Relaxed structures: YbFe2Ge2

In YbFe2Ge2, the spins of the Fe atoms were started parallel, alternating in sign from one plane of Fe to the next, or absent. The atoms, the lattice and the sizes of the moments relaxed in each state.

YbFe2Ge2 (I4/mmm), spins ferromagnetic, relaxed in r2SCAN (our DFT code) (doubtful):
{"group": "I4/mmm", "cell": {"a": 3.897, "c": 10.926}, "sites": [["Fe", "4d", 0, 0.5, 0.25], ["Ge", "4e", 0, 0, 0.3859], ["Yb", "2a", 0, 0, 0]]}

YbFe2Ge2 (I4/mmm), spins ferromagnetic, relaxed in PBEsol (our DFT code):
{"group": "I4/mmm", "cell": {"a": 3.854, "c": 10.389}, "sites": [["Fe", "4d", 0, 0.5, 0.25], ["Ge", "4e", 0, 0, 0.3765], ["Yb", "2a", 0, 0, 0]]}

YbFe2Ge2 (I4/mmm), spins ferromagnetic, relaxed in r2SCAN-L (VASP) (doubtful):
{"group": "I4/mmm", "cell": {"a": 3.855, "c": 10.875}, "sites": [["Fe", "4d", 0, 0.5, 0.25], ["Ge", "4e", 0, 0, 0.3819], ["Yb", "2a", 0, 0, 0]]}

YbFe2Ge2 (I4/mmm), spins ferromagnetic, relaxed in r2SCAN+rVV10 (our DFT code):
{"group": "I4/mmm", "cell": {"a": 3.871, "c": 10.903}, "sites": [["Fe", "4d", 0, 0.5, 0.25], ["Ge", "4e", 0, 0, 0.3862], ["Yb", "2a", 0, 0, 0]]}

YbFe2Ge2 (I4/mmm), spins ferromagnetic, relaxed in HSE06 (our DFT code):
{"group": "I4/mmm", "cell": {"a": 3.981, "c": 11.148}, "sites": [["Fe", "4d", 0, 0.5, 0.25], ["Ge", "4e", 0, 0, 0.3871], ["Yb", "2a", 0, 0, 0]]}

YbFe2Ge2 (started in I4/mmm), spins alternating (001) planes, relaxed in r2SCAN (our DFT code) (doubtful):
{"group": "P4/nmm", "origin": 2, "cell": {"a": 3.884, "c": 10.969}, "sites": [["Fe", "2a", 0.25, 0.75, 0], ["Fe", "2b", 0.25, 0.75, 0.5], ["Ge", "2c", 0.25, 0.25, 0.6349], ["Ge", "2c", 0.25, 0.25, 0.8649], ["Yb", "2c", 0.25, 0.25, 0.2504]]}

YbFe2Ge2 (I4/mmm), spins alternating (001) planes, relaxed in PBEsol (our DFT code):
{"group": "I4/mmm", "cell": {"a": 3.856, "c": 10.376}, "sites": [["Fe", "4d", 0, 0.5, 0.25], ["Ge", "4e", 0, 0, 0.3764], ["Yb", "2a", 0, 0, 0]]}

YbFe2Ge2 (I4/mmm), spins alternating (001) planes, relaxed in r2SCAN+rVV10 (our DFT code):
{"group": "I4/mmm", "cell": {"a": 3.862, "c": 10.932}, "sites": [["Fe", "4d", 0, 0.5, 0.25], ["Ge", "4e", 0, 0, 0.3853], ["Yb", "2a", 0, 0, 0]]}

YbFe2Ge2 (started in I4/mmm), spins alternating (001) planes, relaxed in HSE06 (our DFT code):
{"group": "P4/nmm", "origin": 2, "cell": {"a": 3.98, "c": 11.12}, "sites": [["Fe", "2a", 0.25, 0.75, 0], ["Fe", "2b", 0.25, 0.75, 0.5], ["Ge", "2c", 0.25, 0.25, 0.6366], ["Ge", "2c", 0.25, 0.25, 0.8638], ["Yb", "2c", 0.25, 0.25, 0.2498]]}

YbFe2Ge2 (started in I4/mmm), spins alternating (110) planes, relaxed in r2SCAN (our DFT code) (doubtful):
{"group": "Fmmm", "cell": {"a": 5.522, "b": 5.765, "c": 10.537}, "sites": [["Fe", "8f", 0.25, 0.25, 0.25], ["Ge", "8i", 0, 0, 0.3802], ["Yb", "4a", 0, 0, 0]]}

YbFe2Ge2 (started in I4/mmm), spins alternating (110) planes, relaxed in PBEsol (our DFT code):
{"group": "Fmmm", "cell": {"a": 5.438, "b": 5.596, "c": 10.183}, "sites": [["Fe", "8f", 0.25, 0.25, 0.25], ["Ge", "8i", 0, 0, 0.3743], ["Yb", "4a", 0, 0, 0]]}

YbFe2Ge2 (started in I4/mmm), spins alternating (110) planes, relaxed in r2SCAN+rVV10 (our DFT code):
{"group": "Fmmm", "cell": {"a": 5.496, "b": 5.729, "c": 10.498}, "sites": [["Fe", "8f", 0.25, 0.25, 0.25], ["Ge", "8i", 0, 0, 0.3805], ["Yb", "4a", 0, 0, 0]]}

YbFe2Ge2 (started in I4/mmm), spins alternating (110) planes, relaxed in HSE06 (our DFT code):
{"group": "Fmmm", "cell": {"a": 5.644, "b": 5.898, "c": 10.846}, "sites": [["Fe", "8f", 0.25, 0.25, 0.25], ["Ge", "8i", 0, 0, 0.3846], ["Yb", "4a", 0, 0, 0]]}

YbFe2Ge2 (I4/mmm), no spin, relaxed in r2SCAN (our DFT code) (doubtful):
{"group": "I4/mmm", "cell": {"a": 3.986, "c": 9.917}, "sites": [["Fe", "4d", 0, 0.5, 0.25], ["Ge", "4e", 0, 0, 0.3669], ["Yb", "2a", 0, 0, 0]]}

YbFe2Ge2 (I4/mmm), no spin, relaxed in PBEsol (our DFT code):
{"group": "I4/mmm", "cell": {"a": 3.935, "c": 9.949}, "sites": [["Fe", "4d", 0, 0.5, 0.25], ["Ge", "4e", 0, 0, 0.37], ["Yb", "2a", 0, 0, 0]]}

YbFe2Ge2 (I4/mmm), no spin, relaxed in r2SCAN-L (VASP):
{"group": "I4/mmm", "cell": {"a": 3.98, "c": 10.039}, "sites": [["Fe", "4d", 0, 0.5, 0.25], ["Ge", "4e", 0, 0, 0.3686], ["Yb", "2a", 0, 0, 0]]}

YbFe2Ge2 (I4/mmm), no spin, relaxed in r2SCAN+rVV10 (our DFT code):
{"group": "I4/mmm", "cell": {"a": 3.967, "c": 9.885}, "sites": [["Fe", "4d", 0, 0.5, 0.25], ["Ge", "4e", 0, 0, 0.3678], ["Yb", "2a", 0, 0, 0]]}

YbFe2Ge2 (I4/mmm), no spin, relaxed in HSE06 (our DFT code):
{"group": "I4/mmm", "cell": {"a": 4.088, "c": 9.679}, "sites": [["Fe", "4d", 0, 0.5, 0.25], ["Ge", "4e", 0, 0, 0.354], ["Yb", "2a", 0, 0, 0]]}
